Crystal record: Ga2Al3BN2As4 (Cm)

This crystal was derived from GaB2NAs2 (P3m1; itself made from BAs by substitution) by replacing 75% of the B by Al in an ordered pattern.

How was it computed?
PBEsol: plane-wave DFT, gave the structure
HSE06: hybrid DFT, relaxed for itself
PET-MAD-S 1.6: machine-learned potential, relaxed for itself

Computing times, on virtual CPUs of a shared AMD EPYC server
Method | k-points | One run
PBEsol | 10×10×10 | 2.7 min on 2 CPUs
r2SCAN | 10×10×10 | 3.2 min on 2 CPUs
HSE06 | 10×10×10 | 2.6 min on 16 CPUs
PET-MAD-S 1.6 | n/a | under 1 s on 1 CPU
One run is the wall time to compute the 12-atom cell from scratch, at fixed geometry with those k-points, plus any analysis of its bands, orbitals and charges, which differs between methods.

A machine-learned potential finds that this structure, once disturbed, distorts and gains at least 18 meV per atom. HSE06 tends to make a metal's bands too wide and its moments too large, so a GGA is often nearer to measurement. The density of states is a broadened average over interpolated bands, and can be 20% or more from the value at the Fermi level itself.

Where are the atoms?
data_Ga2Al3BN2As4
_symmetry_space_group_name_H-M 'Cm'
_symmetry_Int_Tables_number 8
_cell_length_a 19.033
_cell_length_b 3.598
_cell_length_c 6.407
_cell_angle_alpha 90
_cell_angle_beta 109.17
_cell_angle_gamma 90
loop_
_atom_site_label
_atom_site_fract_x
_atom_site_fract_y
_atom_site_fract_z
Al1 0.1209 0 0.1214
Al2 0.6183 0 0.6096
Al3 0.4407 0 0.7719
B1 0.9344 0 0.2653
N1 0.3369 0 0.6733
N2 0.8497 0 0.1782
Ga1 0.812 0 0.4871
Ga2 0.3135 0 0.9808
As1 0.9873 0 0.0229
As2 0.481 0 0.4522
As3 0.6793 0 0.3447
As4 0.1759 0 0.8426

What does the calculation predict?
Method | Formation energy (eV/atom) | Volume per atom (Å³) | Bulk modulus (GPa) | Density of states within 0.4 eV of E_F (states/eV per atom)
PBEsol | −0.176 | 17.27 | n/a | 0.10
HSE06 | −0.241 | 17.31 | n/a | 0.04
PET-MAD-S 1.6 | −0.274 | 17.33 | 87 | n/a

It has no band gap in PBEsol. It has none in HSE06 either.

What is known of its stability?
At 0 K, PET-MAD-S 1.6 finds no imaginary vibration in a supercell of 48 atoms.